Relaxed structures: NdCoSi3

In NdCoSi3, every Co atom was replaced by Fe, Ni, Ru or Ir. Each began in the structure of NdCoSi3, and the atoms and the lattice relaxed within its symmetry.

NdCoSi3 (I4mm), spin-polarized, relaxed in PBEsol+U (VASP):
{"group": "I4mm", "cell": {"a": 4.072, "c": 9.546}, "sites": [["Co", "2a", 0, 0, 0.6561], ["Nd", "2a", 0, 0, 0.0003], ["Si", "2a", 0, 0, 0.4232], ["Si", "4b", 0, 0.5, 0.2568]]}

NdCoSi3 (I4mm), spin-polarized, relaxed in HSE06 (our DFT code):
{"group": "I4mm", "cell": {"a": 4.067, "c": 9.623}, "sites": [["Co", "2a", 0, 0, 0.6586], ["Nd", "2a", 0, 0, 0.9961], ["Si", "2a", 0, 0, 0.4273], ["Si", "4b", 0, 0.5, 0.2555]]}

NdFeSi3 (I4mm), spin-polarized, relaxed in PBEsol+U (VASP):
{"group": "I4mm", "cell": {"a": 4.079, "c": 9.727}, "sites": [["Fe", "2a", 0, 0, 0.6571], ["Nd", "2a", 0, 0, 0.9977], ["Si", "2a", 0, 0, 0.4285], ["Si", "4b", 0, 0.5, 0.2549]]}

NdNiSi3 (I4mm), spin-polarized, relaxed in PBEsol+U (VASP):
{"group": "I4mm", "cell": {"a": 4.141, "c": 9.361}, "sites": [["Nd", "2a", 0, 0, 0.0045], ["Ni", "2a", 0, 0, 0.6552], ["Si", "2a", 0, 0, 0.4132], ["Si", "4b", 0, 0.5, 0.2602]]}

NdNiSi3 (I4mm), spin-polarized, relaxed in r2SCAN (our DFT code):
{"group": "I4mm", "cell": {"a": 4.152, "c": 9.465}, "sites": [["Nd", "2a", 0, 0, 0.0017], ["Ni", "2a", 0, 0, 0.6564], ["Si", "2a", 0, 0, 0.4146], ["Si", "4b", 0, 0.5, 0.2602]]}

NdNiSi3 (I4mm), spin-polarized, relaxed in HSE06 (our DFT code):
{"group": "I4mm", "cell": {"a": 4.144, "c": 9.49}, "sites": [["Nd", "2a", 0, 0, 0.0005], ["Ni", "2a", 0, 0, 0.6573], ["Si", "2a", 0, 0, 0.4158], ["Si", "4b", 0, 0.5, 0.2598]]}

NdRuSi3 (I4mm), spin-polarized, relaxed in PBEsol (our DFT code):
{"group": "I4mm", "cell": {"a": 4.144, "c": 9.918}, "sites": [["Nd", "2a", 0, 0, 0.9969], ["Ru", "2a", 0, 0, 0.6531], ["Si", "2a", 0, 0, 0.4183], ["Si", "4b", 0, 0.5, 0.2625]]}

NdRuSi3 (I4mm), spin-polarized, relaxed in r2SCAN (our DFT code):
{"group": "I4mm", "cell": {"a": 4.192, "c": 9.961}, "sites": [["Nd", "2a", 0, 0, 0.9971], ["Ru", "2a", 0, 0, 0.6541], ["Si", "2a", 0, 0, 0.4185], ["Si", "4b", 0, 0.5, 0.2617]]}

NdIrSi3 (I4mm), spin-polarized, relaxed in PBEsol+U (VASP):
{"group": "I4mm", "cell": {"a": 4.211, "c": 9.788}, "sites": [["Ir", "2a", 0, 0, 0.6533], ["Nd", "2a", 0, 0, 0.9986], ["Si", "2a", 0, 0, 0.4137], ["Si", "4b", 0, 0.5, 0.2638]]}

NdIrSi3 (I4mm), held on the lattice of NdCoSi3, spin-polarized, relaxed in PBEsol (our DFT code):
{"group": "I4mm", "cell": {"a": 4.043, "c": 9.541}, "sites": [["Ir", "2a", 0, 0, 0.6497], ["Nd", "2a", 0, 0, 0.0001], ["Si", "2a", 0, 0, 0.411], ["Si", "4b", 0, 0.5, 0.2661]]}

NdIrSi3 (I4mm), held on the lattice of NdCoSi3, spin-polarized, relaxed in PBEsol+U (VASP):
{"group": "I4mm", "cell": {"a": 4.072, "c": 9.546}, "sites": [["Ir", "2a", 0, 0, 0.6501], ["Nd", "2a", 0, 0, 0.0009], ["Si", "2a", 0, 0, 0.4104], ["Si", "4b", 0, 0.5, 0.2659]]}

NdIrSi3 (I4mm), held on the lattice of NdCoSi3, spin-polarized, relaxed in r2SCAN (our DFT code):
{"group": "I4mm", "cell": {"a": 4.083, "c": 9.634}, "sites": [["Ir", "2a", 0, 0, 0.6505], ["Nd", "2a", 0, 0, 0.9998], ["Si", "2a", 0, 0, 0.4116], ["Si", "4b", 0, 0.5, 0.2657]]}
